Crystal record: CaCu4Cd (F-43m)

This crystal was modelled from CaCu4In (F-43m) by replacing In by Cd.

Method
Structure relaxed by r2SCAN in our DFT code. Relaxed separately: the hybrid HSE06 (our DFT code), PBEsol (our DFT code) and the machine-learned potential MACE-MPA-0.

Computing times, on virtual CPUs of a shared AMD EPYC server
Method | k-points | One run
r2SCAN (our DFT code) | 9×9×9 | 33 s on 1 CPU
PBEsol (our DFT code) | 9×9×9 | 28 s on 1 CPU
rSCAN (GPAW) | 9×9×9 | not given
mBEEF (VASP) | 9×9×9 | not given
HSE06 (our DFT code) | 9×9×9 | 44 s on 12 CPUs
MACE-MPA-0 | n/a | under 1 s on 1 CPU
One run is the wall time to compute the 6-atom cell from scratch, at fixed geometry with those k-points, plus any analysis of its bands, orbitals and charges, which differs between methods.

HSE06 tends to make a metal's bands too wide and its moments too large, so a GGA is often nearer to measurement. The density of states is a broadened average over interpolated bands, and can be 20% or more from the value at the Fermi level itself.

Structure
The crystal is cubic (F-43m). Its primitive cell in POSCAR format:
CaCu4Cd
1.0
3.5875 -2.5367 -2.5367
0 0 -5.0734
3.5875 2.5367 -2.5367
Ca Cu Cd
1 4 1
Direct
0 0 0
0.3758 0.8726 0.3758
0.3758 0.3758 0.8726
0.3758 0.3758 0.3758
0.8726 0.3758 0.3758
0.75 0.75 0.75

Stability
At 0 K, r2SCAN finds no imaginary vibration at the zone centre.

Properties
Property | Method and value
Formation energy (eV/atom) | r2SCAN gives −0.130, HSE06 gives −0.139, PBEsol gives −0.136, MACE-MPA-0 gives −0.139
Volume per atom (Å³) | r2SCAN gives 15.39, HSE06 gives 16.17, PBEsol gives 15.05, MACE-MPA-0 gives 16.06
Bulk modulus (GPa) | HSE06 gives 76, PBEsol gives 98, MACE-MPA-0 gives 77
Density of states at E_F (states/eV per atom) | r2SCAN gives 0.55, HSE06 gives 0.42, PBEsol gives 0.59
Shear modulus (GPa) | HSE06 gives 31, PBEsol gives 39, MACE-MPA-0 gives 33
Debye temperature from elasticity (K) | HSE06 gives 278, PBEsol gives 309, MACE-MPA-0 gives 286

It has no band gap in r2SCAN. It has none in HSE06 either.